Relaxed structures: Cd4HgS2Se3

In Cd4HgS2Se3, a fraction x of the S atoms was replaced by Te. Every composition used one cell of 20 atoms with 4 of these sites, and the atoms and the lattice relaxed.

Cd4HgTeSSe3 (Pm), relaxed in r2SCAN (VASP):
{"group": "Pm", "cell": {"a": 7.562, "b": 4.38, "c": 17.969, "beta": 97.85}, "sites": [["Cd", "1a", 0.2032, 0, 0.6124], ["Cd", "1a", 0.6249, 0, 0.7941], ["Cd", "1a", 0.7802, 0, 0.399], ["Cd", "1a", 0.9934, 0, 0.9964], ["Cd", "1b", 0.0789, 0.5, 0.804], ["Cd", "1b", 0.3192, 0.5, 0.3998], ["Cd", "1b", 0.5082, 0.5, 0.006], ["Cd", "1b", 0.6983, 0.5, 0.5908], ["Hg", "1a", 0.3918, 0, 0.1952], ["Hg", "1b", 0.9031, 0.5, 0.2043], ["S", "1a", 0.9523, 0, 0.8517], ["S", "1b", 0.6524, 0.5, 0.4469], ["Se", "1a", 0.3448, 0, 0.0467], ["Se", "1a", 0.5582, 0, 0.6449], ["Se", "1a", 0.7426, 0, 0.2496], ["Se", "1b", 0.0406, 0.5, 0.6546], ["Se", "1b", 0.2536, 0.5, 0.2506], ["Se", "1b", 0.8564, 0.5, 0.0514], ["Te", "1a", 0.1468, 0, 0.4538], ["Te", "1b", 0.451, 0.5, 0.848]]}

Cd4HgTe2Se3 (Cm), relaxed in PBEsol (VASP) (doubtful: the k-mesh, or the interpolation on it, may be too coarse):
{"group": "Cm", "cell": {"a": 7.652, "b": 4.441, "c": 18.27, "beta": 97.9}, "sites": [["Cd", "2a", 0.2032, 0, 0.6097], ["Cd", "2a", 0.2988, 0.5, 0.3949], ["Cd", "2a", 0.4019, 0, 0.2058], ["Cd", "2a", 0.4977, 0.5, 0.9906], ["Hg", "2a", 0.0998, 0.5, 0.7993], ["Se", "2a", 0.1494, 0.5, 0.9472], ["Se", "2a", 0.2512, 0, 0.7546], ["Se", "2a", 0.4504, 0, 0.3512], ["Te", "2a", 0.0483, 0, 0.1464], ["Te", "2a", 0.3495, 0.5, 0.5503]]}
